TiV2WN4 (Pmm2)

The starting structure is that of WN (P-6m2), with 1/2 of the W replaced by V and 1/4 of the W replaced by Ti in one ordered arrangement.

Method
PBE: plane-wave DFT (VASP), gave the structure
PET-OMat-S: machine-learned potential, relaxed for itself

Computing times, on virtual CPUs of a shared server
Method | k-points | One run
PBE (VASP) | 14×7×8 | 3 min on 2 CPUs
PET-OMat-S | n/a | under 1 s on 1 CPU
One run is the wall time to compute the 8-atom cell from scratch, at fixed geometry with those k-points, plus any analysis of its bands, orbitals and charges, which differs between methods.

The density of states is a broadened average over interpolated bands, and can be 20% or more from the value at the Fermi level itself.

Structure
{"space_group": "Pmm2 (No. 25)", "abc_angstrom": [2.818, 5.456, 4.864], "angles": [90, 90, 90], "sites": [["N", "2h", 0.5, 0.2559, 0.1656], ["N", "2g", 0, 0.2513, 0.6674], ["Ti", "1a", 0, 0, 0.0004], ["V", "1b", 0, 0.5, 0.0029], ["V", "1c", 0.5, 0, 0.5], ["W", "1d", 0.5, 0.5, 0.4974]]}

Stability
At 0 K, PET-OMat-S finds no imaginary vibration in a supercell of 64 atoms.

Properties
Property | PBE | PET-OMat-S
Formation energy (eV/atom) | −1.098 | −1.155
Volume per atom (Å³) | 9.35 | 9.34
Bulk modulus (GPa) | n/a | 331
Density of states at E_F (states/eV per atom) | 0.15 | n/a

It has no band gap in PBE, and the states at the Fermi level are mainly V d and Ti d. The tight-binding model GFN1-xTB disagrees on the volume per atom, giving 8.11 Å³.